Relaxed structures: CaIrO3

Biaxial strain was applied to CaIrO3 in the (001) plane. Positive strain is tensile. The atoms and the rest of the lattice relaxed, so that the only stress is the imposed one.

CaIrO3 (Cmcm), -0.8% biaxial strain in the (001) plane, spin-polarized, relaxed in PBEsol (Quantum ESPRESSO):
{"group": "Cmcm", "cell": {"a": 3.151, "b": 9.602, "c": 7.291}, "sites": [["Ca", "4c", 0, 0.2523, 0.75], ["Ir", "4b", 0, 0.5, 0], ["O", "4c", 0, 0.4233, 0.25], ["O", "8f", 0, 0.1274, 0.0498]]}

CaIrO3 (Cmcm), +0.8% biaxial strain in the (001) plane, spin-polarized, relaxed in PBEsol (Quantum ESPRESSO):
{"group": "Cmcm", "cell": {"a": 3.202, "b": 9.757, "c": 7.223}, "sites": [["Ca", "4c", 0, 0.2517, 0.75], ["Ir", "4b", 0, 0.5, 0], ["O", "4c", 0, 0.4205, 0.25], ["O", "8f", 0, 0.1246, 0.0499]]}

CaIrO3 (Cmcm), +1.6% biaxial strain in the (001) plane, spin-polarized, relaxed in PBEsol (Quantum ESPRESSO):
{"group": "Cmcm", "cell": {"a": 3.227, "b": 9.835, "c": 7.191}, "sites": [["Ca", "4c", 0, 0.2514, 0.25], ["Ir", "4b", 0, 0.5, 0], ["O", "4c", 0, 0.4193, 0.75], ["O", "8f", 0, 0.1232, 0.5498]]}

CaIrO3 (Cmcm), +1.6% biaxial strain in the (001) plane, other dimensions held, spin-polarized, relaxed in PBEsol (Quantum ESPRESSO):
{"group": "Cmcm", "cell": {"a": 3.227, "b": 9.835, "c": 7.257}, "sites": [["Ca", "4c", 0, 0.2508, 0.25], ["Ir", "4b", 0, 0.5, 0], ["O", "4c", 0, 0.4208, 0.75], ["O", "8f", 0, 0.1233, 0.5494]]}
